Relaxed structures: RuRhNi2Cu8

In RuRhNi2Cu8, every Rh atom was replaced by Co or Ir. Each began in the structure of RuRhNi2Cu8, and the atoms and the lattice relaxed within its symmetry.

RuRhNi2Cu8 (I4/mmm), spin-polarized, relaxed in r2SCAN:
{"group": "I4/mmm", "cell": {"a": 3.641, "c": 21.33}, "sites": [["Cu", "4e", 0, 0, 0.172], ["Cu", "4e", 0, 0, 0.3279], ["Cu", "8g", 0, 0.5, 0.0902], ["Ni", "4d", 0, 0.5, 0.25], ["Rh", "2a", 0, 0, 0], ["Ru", "2b", 0, 0, 0.5]]}

CoRuNi2Cu8 (I4/mmm), spin-polarized, relaxed in PBEsol:
{"group": "I4/mmm", "cell": {"a": 3.53, "c": 21.733}, "sites": [["Co", "2a", 0, 0, 0], ["Cu", "4e", 0, 0, 0.1702], ["Cu", "4e", 0, 0, 0.3297], ["Cu", "8g", 0, 0.5, 0.087], ["Ni", "4d", 0, 0.5, 0.25], ["Ru", "2b", 0, 0, 0.5]]}

RuIrNi2Cu8 (I4/mmm), relaxed in PBEsol:
{"group": "I4/mmm", "cell": {"a": 3.611, "c": 21.415}, "sites": [["Cu", "4e", 0, 0, 0.1719], ["Cu", "4e", 0, 0, 0.3282], ["Cu", "8g", 0, 0.5, 0.0896], ["Ir", "2a", 0, 0, 0], ["Ni", "4d", 0, 0.5, 0.25], ["Ru", "2b", 0, 0, 0.5]]}

RuIrNi2Cu8 (I4/mmm), relaxed in HSE06:
{"group": "I4/mmm", "cell": {"a": 3.601, "c": 22.236}, "sites": [["Cu", "4e", 0, 0, 0.1721], ["Cu", "4e", 0, 0, 0.3278], ["Cu", "8g", 0, 0.5, 0.089], ["Ir", "2a", 0, 0, 0], ["Ni", "4d", 0, 0.5, 0.25], ["Ru", "2b", 0, 0, 0.5]]}
